Sr6SiGeO2 (Pmn21)

Sr6SiGeO2 was derived from Sr3SiO (Pnma) by replacing 50% of the Si by Ge in an ordered pattern.

r2SCAN: meta-GGA DFT (VASP), gave the structure
HSE06: hybrid DFT (VASP), at the r2SCAN geometry
PBEsol: plane-wave DFT (VASP), relaxed for itself
MACE-MPA-0: machine-learned potential, relaxed for itself

Computing times, on virtual CPUs of a shared Intel Xeon server
Method | k-points | One run
r2SCAN (VASP) | 3×2×3 | not given
r2SCAN (GPAW) | 3×2×3 | 5.5 min on 8 CPUs
PBEsol (VASP) | 3×2×3 | not given
LAK (VASP) | 3×2×3 | not given
rMS-RPBEl (VASP) | 3×2×3 | not given
PBE0-1/3 (VASP) | 2×1×2 | not given
HSE06 (VASP) | 2×1×2 | not given
MACE-MPA-0 | n/a | under 1 s on 1 CPU
One run is the wall time to compute the 20-atom cell from scratch, at fixed geometry with those k-points, plus any analysis of its bands, orbitals and charges, which differs between methods.

Orthorhombic, Pmn21 (No. 31), with a = 10.116 Å, b = 7.159 Å, c = 7.136 Å
O 4b (0.2500, 0.250, 1/2)
Ge 2a (0, 0.226, 0.995)
Si 2a (0, 0.725, 0.505)
Sr 2a (0, 0.759, 0.060), 2a (0, 0.260, 0.440), 4b (0.2813, 0.031, 0.219), 4b (0.2811, 0.530, 0.281)

At 0 K, MACE-MPA-0 finds no imaginary vibration in a supercell of 80 atoms.

Property | Method and value
Band gap (eV) | r2SCAN gives 0.62, HSE06 gives 0.85, PBEsol gives 0.29
Formation energy (eV/atom) | r2SCAN gives −1.556, PBEsol gives −1.436, MACE-MPA-0 gives −1.433
Volume per atom (Å³) | r2SCAN gives 25.84, PBEsol gives 25.14, MACE-MPA-0 gives 25.73
Bulk modulus (GPa) | MACE-MPA-0 gives 49
Harmonic-mean electron mass (m_e) | r2SCAN gives 0.190
Harmonic-mean hole mass (m_e) | r2SCAN gives 0.20

In r2SCAN the gap is direct; the valence edge is mainly Ge p and Si p; the conduction edge is mainly Sr d. PBE0-1/3 typically makes a semiconductor's gap 1.1 eV too wide. The hybrid PBE0-1/3 in the program VASP disagrees on the band gap, giving 1.75 eV.